TiAg2Pt (P4/mmm)

This crystal was built from TiRu2Pt (P4/mmm) by replacing Ru by Ag.

Method
VASP relaxed the cell in PBEsol, with PBE PAW potentials (Ti_sv, Ag, Pt), a 500 eV cutoff, Gaussian smearing of 0.1 eV. That geometry also served for r2SCAN (GPAW) and r2SCAN-L (VASP). A copy was also relaxed with the machine-learned potential PET-OMat-S.

Computing times, on virtual CPUs of a shared Intel Xeon server
Method | k-points | One run
PBEsol (VASP) | 10×10×10 | not given
r2SCAN (GPAW) | 10×10×10 | 3.6 min on 8 CPUs
r2SCAN-L (VASP) | 10×10×10 | not given
PET-OMat-S | n/a | under 1 s on 1 CPU
One run is the wall time to compute the 4-atom cell from scratch, at fixed geometry with those k-points, plus any analysis of its bands, orbitals and charges, which differs between methods.

A machine-learned potential finds that this structure, once disturbed, distorts and gains at least 186 meV per atom. The Fermi velocity is from interpolated bands, which at times puts it 10 to 20% too low. r2SCAN-L is an orbital-free form of r2SCAN, which takes the density's Laplacian in place of the kinetic energy density. The density of states is a broadened average over interpolated bands, and can be 20% or more from the value at the Fermi level itself. Bulk TiAg2Pt was computed with parallel spins. At its relaxed geometry under PBEsol, the lower of two antiparallel starts ends within 15 meV per magnetic atom, so the true order is left open.

Structure
The crystal is tetragonal, P4/mmm (No. 123), with a = 3.787 Å, c = 4.482 Å. Its sites are Ti 1a (0, 0, 0); Ag 2e (0, 1/2, 1/2); Pt 1c (1/2, 1/2, 0).

Properties
Property | Method and value
Formation energy (eV/atom) | PBEsol gives −0.148, PET-OMat-S gives −0.124
Spin moment per atom (μB) | PBEsol gives 0.27, r2SCAN gives 0.37, r2SCAN-L gives 0.34
Volume per atom (Å³) | PBEsol gives 16.07, PET-OMat-S gives 16.92
Density of states at E_F (states/eV per atom) | PBEsol gives 1.05, r2SCAN gives 0.69, r2SCAN-L gives 0.82
Mean Fermi velocity (10⁵ m/s) | PBEsol gives 2.9, r2SCAN gives 4.0, r2SCAN-L gives 3.5

It has no band gap in PBEsol.

Stability
At 0 K, PET-OMat-S finds almost no stiffness against one strain.